Relaxed structures: HgTlN3O6

In HgTlN3O6, every Tl atom was replaced by Al, Ga or In. Each began in the structure of HgTlN3O6, and the atoms and the lattice relaxed within its symmetry.

HgAlN3O6 (R3), relaxed in PBEsol (VASP):
{"group": "R3", "cell": {"a": 7.615, "c": 13.981}, "sites": [["Al", "3a", 0, 0, 0.6973], ["Hg", "3a", 0, 0, 0.5211], ["N", "9b", 0.0142, 0.6757, 0.0241], ["O", "9b", 0.1518, 0.7279, 0.415], ["O", "9b", 0.1882, 0.7843, 0.0499]]}

HgAlN3O6 (R3), relaxed in r2SCAN (VASP):
{"group": "R3", "cell": {"a": 7.272, "c": 13.974}, "sites": [["Al", "3a", 0, 0, 0.7007], ["Hg", "3a", 0, 0, 0.5242], ["N", "9b", 0.0173, 0.6435, 0.6886], ["O", "9b", 0.1209, 0.6952, 0.4161], ["O", "9b", 0.182, 0.3863, 0.0488]]}

HgGaN3O6 (R3), relaxed in PBEsol (VASP):
{"group": "R3", "cell": {"a": 7.613, "c": 9.722}, "sites": [["Ga", "3a", 0, 0, 0.929], ["Hg", "3a", 0, 0, 0.4921], ["N", "9b", 0.1559, 0.7634, 0.3355], ["O", "9b", 0.0992, 0.6733, 0.9779], ["O", "9b", 0.1412, 0.3939, 0.4415]]}

HgGaN3O6 (R3), relaxed in r2SCAN (VASP):
{"group": "R3", "cell": {"a": 7.674, "c": 9.569}, "sites": [["Ga", "3a", 0, 0, 0.935], ["Hg", "3a", 0, 0, 0.4884], ["N", "9b", 0.1586, 0.765, 0.3351], ["O", "9b", 0.0007, 0.7661, 0.3077], ["O", "9b", 0.1434, 0.395, 0.4445]]}

HgInN3O6 (R3), unstable to distortion according to a learned potential, relaxed in PBEsol (VASP):
{"group": "R3", "cell": {"a": 7.674, "c": 9.59}, "sites": [["Hg", "3a", 0, 0, 0.4882], ["In", "3a", 0, 0, 0.9627], ["N", "9b", 0.1623, 0.7697, 0.3328], ["O", "9b", 0.094, 0.6713, 0.9765], ["O", "9b", 0.1264, 0.3876, 0.4355]]}

HgInN3O6 (R3), unstable to distortion according to a learned potential, relaxed in r2SCAN (VASP):
{"group": "R3", "cell": {"a": 7.736, "c": 9.411}, "sites": [["Hg", "3a", 0, 0, 0.484], ["In", "3a", 0, 0, 0.9737], ["N", "9b", 0.1636, 0.7705, 0.3323], ["O", "9b", 0.0934, 0.6667, 0.9724], ["O", "9b", 0.1271, 0.3859, 0.4379]]}
